Relaxed structures: Sr2HgP2

The amount of Na in Sr2HgP2 was varied, by putting it in place of one Sr atom (5-fold site) in cells of 50, 20 and 10 atoms. In each cell the atoms and the lattice relaxed.

Sr2HgP2 (Cmc21), relaxed in BEEF-vdW (VASP):
{"group": "Cmc2_1", "cell": {"a": 4.382, "b": 16.865, "c": 7.538}, "sites": [["Hg", "4a", 0, 0.4002, 0.1562], ["P", "4a", 0, 0.1774, 0.7568], ["P", "4a", 0, 0.4361, 0.7937], ["Sr", "4a", 0, 0.035, 0.9986], ["Sr", "4a", 0, 0.2018, 0.3505]]}

Sr2HgP2 (Cmc21), relaxed in r2SCAN+rVV10 (our DFT code):
{"group": "Cmc2_1", "cell": {"a": 4.328, "b": 16.531, "c": 7.429}, "sites": [["Hg", "4a", 0, 0.4014, 0.3426], ["P", "4a", 0, 0.1755, 0.7471], ["P", "4a", 0, 0.4365, 0.7035], ["Sr", "4a", 0, 0.0345, 0.4979], ["Sr", "4a", 0, 0.2029, 0.1531]]}

Sr2HgP2 (Cmc21), relaxed in HSE06 (our DFT code):
{"group": "Cmc2_1", "cell": {"a": 4.333, "b": 16.548, "c": 7.505}, "sites": [["Hg", "4a", 0, 0.4019, 0.343], ["P", "4a", 0, 0.175, 0.7504], ["P", "4a", 0, 0.4376, 0.7014], ["Sr", "4a", 0, 0.0355, 0.4981], ["Sr", "4a", 0, 0.2029, 0.1513]]}

Sr2HgP2 (Cmc21), relaxed in rev-vdW-DF2 (CP2K):
{"group": "Cmc2_1", "cell": {"a": 4.355, "b": 16.666, "c": 7.474}, "sites": [["Hg", "4a", 0, 0.4018, 0.1576], ["P", "4a", 0, 0.1776, 0.7558], ["P", "4a", 0, 0.4358, 0.7932], ["Sr", "4a", 0, 0.0354, 0.9995], ["Sr", "4a", 0, 0.2026, 0.3498]]}

Na substituting for Sr (5-fold site) in Sr2HgP2 (Cmc21), 5% Na, relaxed in r2SCAN (our DFT code):
50
Lattice="-2.1657 -8.3086 -7.4743 2.1654 -8.327 7.4948 -8.6622 -0.0094 7.4845" pbc="T T T"
Sr -2.167 -7.608 -3.664
Hg -4.32 -9.914 -2.537
P -2.169 -11.211 -1.853
P -4.357 -7.289 -1.502
Na -2.165 -4.907 -0.986
Sr -6.498 -8.889 0.034
Sr -2.161 -8.86 0.032
Sr -0.007 -0.551 0.027
Hg -4.304 -6.623 1.134
Hg -0.017 -6.615 1.125
Hg -2.175 -14.972 1.163
Hg -8.655 -6.664 1.161
P 0.002 -13.722 1.815
P -4.341 -13.737 1.891
P -6.49 -5.423 1.89
P -2.159 -5.449 1.944
P -4.332 -9.399 2.24
P 0.004 -9.414 2.244
P -2.156 -1.026 2.248
P -8.675 -9.35 2.252
Sr -6.504 -11.692 2.603
Sr -2.155 -11.716 2.623
Sr -4.309 -3.375 2.586
Sr -0.017 -3.348 2.587
Sr -4.346 -16.072 3.777
Sr -6.471 -7.762 3.769
Sr -2.151 -7.804 3.778
Hg 0.003 -10.076 4.923
Hg -4.318 -10.018 4.911
Hg -8.677 -9.928 4.939
Hg -6.51 -1.672 4.923
P -6.502 -11.233 5.617
P -4.329 -2.909 5.616
P -2.163 -11.246 5.657
P -8.659 -2.918 5.661
P -6.498 -15.591 5.98
P -8.631 -7.301 5.98
P -4.33 -7.275 5.986
P -0.005 -7.27 5.98
Sr -8.666 -13.265 6.298
Sr -6.519 -4.954 6.348
Sr -2.166 -4.949 6.316
Sr -4.307 -13.269 6.356
Sr -6.498 -8.921 7.523
Sr -2.162 -8.9 7.51
Hg -4.341 -6.678 8.649
P -6.503 -5.433 9.392
P -4.33 -9.395 9.724
Sr -6.505 -11.733 10.132
Sr -6.521 -7.797 11.254

Na substituting for Sr (5-fold site) in Sr2HgP2 (Cmc21), 5% Na, relaxed in PBEsol (our DFT code):
50
Lattice="-2.1452 -8.1568 -7.3987 2.1452 -8.1753 7.4194 -8.5792 -0.0092 7.4086" pbc="T T T"
Sr -2.146 -7.456 -3.625
Hg -4.28 -9.72 -2.507
P -2.149 -11.02 -1.848
P -4.318 -7.155 -1.486
Na -2.142 -4.811 -0.975
Sr -6.437 -8.741 0.03
Sr -2.143 -8.708 0.023
Sr -0.003 -0.557 0.024
Hg -2.152 -14.728 1.169
Hg -8.573 -6.566 1.165
Hg -0.008 -6.553 1.16
Hg -4.272 -6.547 1.159
P 0.001 -13.458 1.784
P -4.297 -13.473 1.854
P -6.43 -5.309 1.859
P -2.138 -5.339 1.905
P -8.594 -9.177 2.227
P -4.293 -9.217 2.213
P 0.004 -9.225 2.213
P -2.134 -1.005 2.222
Sr -6.44 -11.485 2.576
Sr -2.136 -11.501 2.594
Sr -4.266 -3.325 2.565
Sr -0.017 -3.301 2.563
Sr -4.3 -15.762 3.738
Sr -6.418 -7.604 3.732
Sr -2.136 -7.644 3.737
Hg -4.281 -9.798 4.88
Hg 0.003 -9.834 4.895
Hg -8.594 -9.732 4.895
Hg -6.442 -1.616 4.884
P -6.439 -11.04 5.543
P -4.288 -2.87 5.546
P -2.141 -11.048 5.573
P -8.578 -2.872 5.581
P -6.434 -15.309 5.919
P -8.548 -7.168 5.922
P -4.289 -7.148 5.922
P -0.003 -7.147 5.915
Sr -8.581 -13.018 6.236
Sr -4.262 -13.017 6.298
Sr -6.462 -4.856 6.294
Sr -2.146 -4.855 6.255
Sr -6.434 -8.774 7.441
Sr -2.141 -8.754 7.433
Hg -4.297 -6.587 8.581
P -6.438 -5.324 9.285
P -4.285 -9.22 9.622
Sr -6.443 -11.521 10.032
Sr -6.448 -7.64 11.14

Na substituting for Sr (5-fold site) in Sr2HgP2 (Cmc21), 5% Na, relaxed in BEEF-vdW (VASP):
50
Lattice="-2.1863 -8.4449 -7.5127 2.1861 -8.4619 7.5314 -8.7445 -0.0086 7.522" pbc="T T T"
Sr -2.188 -7.719 -3.704
Hg -4.361 -10.097 -2.56
P -2.189 -11.43 -1.828
P -4.397 -7.396 -1.537
Na -2.18 -5 -0.967
Sr -6.554 -9.032 0.009
Sr -2.181 -9.016 0.009
Sr -0.006 -0.558 0.003
Hg -4.331 -6.697 1.13
Hg -0.029 -6.691 1.121
Hg -2.198 -15.196 1.16
Hg -8.734 -6.752 1.161
P 0.002 -13.907 1.849
P -4.382 -13.925 1.935
P -6.55 -5.474 1.941
P -2.179 -5.5 2.032
P -4.371 -9.567 2.225
P 0.003 -9.582 2.231
P -8.755 -9.51 2.233
P -2.179 -1.052 2.231
Sr -6.564 -11.863 2.623
Sr -4.354 -3.406 2.614
Sr -0.014 -3.377 2.607
Sr -2.175 -11.894 2.651
Sr -4.39 -16.332 3.769
Sr -6.527 -7.888 3.761
Sr -2.171 -7.94 3.775
Hg -4.356 -10.207 4.935
Hg -6.578 -1.72 4.949
Hg 0.005 -10.263 4.951
Hg -8.759 -10.11 4.952
P -6.565 -11.453 5.682
P -2.181 -11.47 5.733
P -8.742 -3.006 5.74
P -4.37 -2.991 5.687
P -6.561 -15.834 5.979
P -8.713 -7.409 5.982
P -4.371 -7.385 5.988
P -0.005 -7.382 5.98
Sr -8.749 -13.5 6.333
Sr -2.187 -5.051 6.346
Sr -4.351 -13.504 6.4
Sr -6.577 -5.054 6.39
Sr -6.564 -9.069 7.536
Sr -2.185 -9.045 7.524
Hg -4.385 -6.764 8.687
P -6.567 -5.483 9.479
P -4.374 -9.558 9.746
Sr -6.568 -11.908 10.197
Sr -6.587 -7.92 11.281

Na substituting for Sr (5-fold site) in Sr2HgP2 (Cmc21), 5% Na, relaxed in r2SCAN+rVV10 (our DFT code):
50
Lattice="-2.1594 -8.265 -7.4136 2.1594 -8.2798 7.43 -8.6376 -0.0075 7.4218" pbc="T T T"
Sr -2.16 -7.565 -3.635
Hg -4.307 -9.858 -2.514
P -2.163 -11.155 -1.836
P -4.343 -7.241 -1.495
Na -2.158 -4.883 -0.988
Sr -6.479 -8.837 0.032
Sr -2.155 -8.808 0.029
Sr -0.005 -0.543 0.027
Hg -4.294 -6.597 1.138
Hg -0.014 -6.593 1.132
Hg -2.17 -14.896 1.158
Hg -8.629 -6.63 1.157
P 0.001 -13.64 1.793
P -4.328 -13.656 1.876
P -6.472 -5.386 1.883
P -2.153 -5.411 1.931
P 0.003 -9.361 2.217
P -8.651 -9.299 2.225
P -4.318 -9.347 2.213
P -2.15 -1.019 2.223
Sr -0.017 -3.33 2.547
Sr -2.148 -11.653 2.591
Sr -6.484 -11.627 2.564
Sr -4.296 -3.357 2.55
Sr -4.333 -15.986 3.744
Sr -2.147 -7.761 3.745
Sr -6.454 -7.722 3.738
Hg -4.303 -9.956 4.88
Hg 0.003 -10.005 4.893
Hg -8.653 -9.869 4.899
Hg -6.494 -1.662 4.891
P -6.483 -11.174 5.57
P -2.152 -11.193 5.617
P -8.639 -2.91 5.627
P -4.316 -2.897 5.575
P -6.479 -15.502 5.92
P -8.608 -7.252 5.925
P -4.317 -7.235 5.929
P -0.005 -7.23 5.92
Sr -8.642 -13.191 6.222
Sr -2.159 -4.921 6.248
Sr -4.296 -13.193 6.291
Sr -6.499 -4.926 6.286
Sr -2.156 -8.848 7.447
Sr -6.48 -8.87 7.458
Hg -4.329 -6.648 8.586
P -6.484 -5.396 9.322
P -4.318 -9.344 9.635
Sr -6.489 -11.669 10.041
Sr -6.5 -7.756 11.159

Na substituting for Sr (5-fold site) in Sr2HgP2 (Cmc21), 5% Na, relaxed in HSE06 (our DFT code):
50
Lattice="-2.1624 -8.2707 -7.4898 2.1622 -8.2906 7.512 -8.6492 -0.01 7.5009" pbc="T T T"
Sr -2.164 -7.553 -3.665
Hg -4.314 -9.86 -2.539
P -2.165 -11.164 -1.872
P -4.352 -7.273 -1.492
Na -2.165 -4.881 -0.975
Sr -6.49 -8.866 0.034
Sr -2.158 -8.838 0.03
Sr -0.005 -0.569 0.026
Hg -0.016 -6.609 1.139
Hg -2.17 -14.922 1.172
Hg -8.644 -6.649 1.169
Hg -4.301 -6.621 1.152
P 0.001 -13.66 1.807
P -4.333 -13.676 1.875
P -6.48 -5.398 1.875
P -2.157 -5.425 1.931
P 0.005 -9.352 2.259
P -8.663 -9.295 2.269
P -4.327 -9.335 2.255
P -2.151 -1.008 2.264
Sr -2.154 -11.658 2.629
Sr -6.494 -11.639 2.613
Sr -4.301 -3.362 2.599
Sr -0.018 -3.336 2.602
Sr -4.336 -15.983 3.786
Sr -2.147 -7.752 3.786
Sr -6.468 -7.71 3.778
Hg 0.003 -10.007 4.942
Hg -4.316 -9.945 4.93
Hg -6.496 -1.646 4.935
Hg -8.664 -9.875 4.952
P -6.491 -11.184 5.611
P -2.165 -11.191 5.642
P -8.642 -2.902 5.646
P -4.323 -2.898 5.611
P -6.487 -15.536 6.006
P -8.617 -7.286 6.006
P -4.324 -7.26 6.009
P -0.003 -7.258 6.004
Sr -8.651 -13.208 6.322
Sr -2.164 -4.931 6.333
Sr -4.296 -13.209 6.375
Sr -6.513 -4.932 6.366
Sr -6.489 -8.899 7.538
Sr -2.158 -8.879 7.527
Hg -4.333 -6.668 8.674
P -6.493 -5.411 9.392
P -4.32 -9.337 9.755
Sr -6.494 -11.678 10.155
Sr -6.508 -7.746 11.279

Na substituting for Sr (5-fold site) in Sr2HgP2 (Cmc21), 12.5% Na, relaxed in r2SCAN (our DFT code):
20
Lattice="-2.1423 8.3884 -0.052 -4.2896 -0.0479 7.4924 4.2895 -0.0453 7.4923" pbc="T T T"
P 0 2.915 1.776
Sr -2.139 4.964 2.597
Sr 0.005 0.667 3.782
Hg -0.02 6.641 4.875
Hg -4.263 6.677 4.885
P -2.136 5.402 5.639
P -2.159 0.964 5.971
P 2.156 0.969 5.978
Sr -4.301 3.354 6.228
Na 0.017 3.426 6.469
Sr 2.145 7.75 7.51
Sr -2.141 7.768 7.487
Hg -2.11 1.739 8.496
Hg 2.111 1.731 8.51
P 0 2.813 9.449
P -4.307 7.232 9.721
P 0.021 7.239 9.727
Sr -2.148 4.917 10.059
Sr -0.007 0.435 11.258
P -2.146 5.384 13.092

Na substituting for Sr (5-fold site) in Sr2HgP2 (Cmc21), 12.5% Na, relaxed in PBEsol (our DFT code):
20
Lattice="-2.1261 8.1824 -0.0398 -4.255 -0.0356 7.4464 4.2544 -0.0343 7.446" pbc="T T T"
P -0.001 2.867 1.752
Sr -2.128 4.837 2.59
Sr 0.005 0.687 3.771
Hg -0.02 6.547 4.873
Hg -4.232 6.571 4.879
P -2.12 5.27 5.562
P -2.146 0.958 5.941
P 2.143 0.956 5.946
Sr -4.267 3.289 6.226
Na 0.014 3.346 6.453
Sr 2.126 7.532 7.445
Sr -2.126 7.573 7.429
Hg -2.114 1.592 8.545
Hg 2.114 1.587 8.555
P 0 2.778 9.34
P -4.275 7.107 9.648
P 0.022 7.113 9.655
Sr -2.124 4.805 9.991
Sr -0.006 0.482 11.185
P -2.131 5.254 12.957

Na substituting for Sr (5-fold site) in Sr2HgP2 (Cmc21), 12.5% Na, relaxed in BEEF-vdW (VASP):
20
Lattice="-2.1622 8.521 -0.0457 -4.3313 -0.0433 7.528 4.3317 -0.0396 7.5282" pbc="T T T"
P 0 3.004 1.803
Sr -2.155 5.067 2.612
Sr 0.004 0.7 3.776
Hg -0.023 6.727 4.896
Hg -4.299 6.762 4.911
P -2.152 5.447 5.705
P -2.177 0.991 5.974
P 2.173 1 5.98
Sr -4.344 3.381 6.25
Na 0.018 3.488 6.549
Sr -2.159 7.889 7.495
Sr 2.166 7.886 7.523
Hg -2.116 1.786 8.545
Hg 2.118 1.78 8.559
P 0 2.899 9.579
P -4.348 7.353 9.741
P 0.022 7.353 9.747
Sr -2.173 5.02 10.118
Sr -0.006 0.435 11.293
P -2.169 5.444 13.199

Na substituting for Sr (5-fold site) in Sr2HgP2 (Cmc21), 12.5% Na, relaxed in r2SCAN+rVV10 (our DFT code):
20
Lattice="-2.1375 8.3026 -0.0374 -4.2804 -0.0348 7.4512 4.2798 -0.0321 7.4509" pbc="T T T"
P -0.001 2.901 1.765
Sr -2.135 4.914 2.585
Sr 0.004 0.679 3.765
Hg -4.253 6.635 4.885
Hg -0.021 6.609 4.872
P -2.126 5.346 5.609
P -2.154 0.975 5.937
P 2.15 0.979 5.943
Sr -4.292 3.329 6.2
Na 0.017 3.391 6.441
Sr -2.135 7.7 7.449
Sr 2.139 7.674 7.468
Hg -2.114 1.681 8.502
Hg 2.115 1.676 8.514
P 0 2.815 9.382
P -4.298 7.195 9.663
P 0.021 7.2 9.671
Sr -2.142 4.882 9.997
Sr -0.007 0.464 11.196
P -2.147 5.34 13.014

Na substituting for Sr (5-fold site) in Sr2HgP2 (Cmc21), 12.5% Na, relaxed in HSE06 (our DFT code):
20
Lattice="-2.1456 8.3358 -0.0448 -4.2956 -0.0409 7.5013 4.295 -0.0387 7.501" pbc="T T T"
P -0.001 2.902 1.761
Sr -2.145 4.936 2.603
Sr 0.005 0.688 3.792
Hg -0.022 6.632 4.902
Hg -4.27 6.671 4.908
P -2.144 5.378 5.616
P 2.164 0.948 5.997
P -2.165 0.951 5.991
Sr -4.309 3.339 6.246
Na 0.016 3.412 6.494
Sr -2.146 7.716 7.491
Sr 2.15 7.687 7.513
Hg -2.122 1.682 8.553
Hg 2.122 1.67 8.567
P 0 2.806 9.433
P -4.315 7.223 9.74
P 0.023 7.232 9.742
Sr -2.149 4.897 10.064
Sr -0.008 0.458 11.266
P -2.147 5.364 13.069

Na substituting for Sr (5-fold site) in Sr2HgP2 (Cmc21), 25% Na, relaxed in r2SCAN (our DFT code) (doubtful):
10
Lattice="-4.2964 0 0 0 0.051 -7.5034 -2.1482 -8.3578 0.0576" pbc="T T T"
Sr -4.296 -0.498 -7.382
Hg -4.296 -6.377 -6.612
P -2.148 -5.474 -5.644
P -2.148 -1.124 -5.152
Sr -4.296 -3.401 -4.829
Sr -2.148 -7.745 -3.66
Hg -2.148 -1.712 -2.512
P -4.296 -2.9 -1.787
P -4.296 -7.412 -1.485
Na -2.148 -4.872 -1.08

Na substituting for Sr (5-fold site) in Sr2HgP2 (Cmc21), 25% Na, relaxed in PBEsol (our DFT code):
10
Lattice="-4.2787 0 0 0 0.0318 -7.455 -2.1393 -8.0805 0.0378" pbc="T T T"
Sr -4.279 -0.542 -7.405
Hg -4.279 -6.428 -6.339
P -2.139 -5.261 -5.659
P -2.139 -0.995 -5.182
Sr -4.279 -3.296 -4.852
Sr -2.139 -7.429 -3.64
Hg -2.139 -1.582 -2.502
P -4.279 -2.831 -1.898
P -4.279 -7.128 -1.464
Na -2.139 -4.74 -1.042

Na substituting for Sr (5-fold site) in Sr2HgP2 (Cmc21), 25% Na, relaxed in BEEF-vdW (VASP) (doubtful: the result may have an error that comes from the set-up or the analysis):
10
Lattice="-4.3419 0 0 0 0.0377 -7.5431 -2.171 -8.4625 0.0424" pbc="T T T"
Sr -4.342 -0.527 -7.466
Hg -4.342 -6.487 -6.624
P -2.171 -5.508 -5.636
P -2.171 -1.131 -5.224
Sr -4.342 -3.428 -4.861
Sr -2.171 -7.837 -3.715
Hg -2.171 -1.751 -2.529
P -4.342 -2.991 -1.775
P -4.342 -7.493 -1.531
Na -2.171 -4.954 -1.072

Na substituting for Sr (5-fold site) in Sr2HgP2 (Cmc21), 25% Na, relaxed in r2SCAN+rVV10 (our DFT code):
10
Lattice="-4.2932 0 0 0 0.0156 -7.4666 -2.1466 -8.218 0.0189" pbc="T T T"
Sr -4.293 -0.539 -7.373
Hg -4.293 -6.393 -6.521
P -2.147 -5.377 -5.662
P -2.147 -1.082 -5.157
Sr -4.293 -3.367 -4.832
Sr -2.147 -7.606 -3.677
Hg -2.147 -1.67 -2.498
P -4.293 -2.883 -1.815
P -4.293 -7.262 -1.511
Na -2.147 -4.825 -1.092

Na substituting for Sr (5-fold site) in Sr2HgP2 (Cmc21), 25% Na, relaxed in rev-vdW-DF2 (CP2K):
10
Lattice="-4.3311 0 0 0 0.0194 -7.5134 -2.1655 -8.2597 0.0232" pbc="T T T"
Sr -4.331 -0.552 -7.475
Hg -4.331 -6.54 -6.426
P -2.166 -5.353 -5.669
P -2.166 -1.042 -5.246
Sr -4.331 -3.358 -4.88
Sr -2.166 -7.609 -3.705
Hg -2.166 -1.638 -2.513
P -4.331 -2.929 -1.853
P -4.331 -7.266 -1.525
Na -2.166 -4.907 -1.077
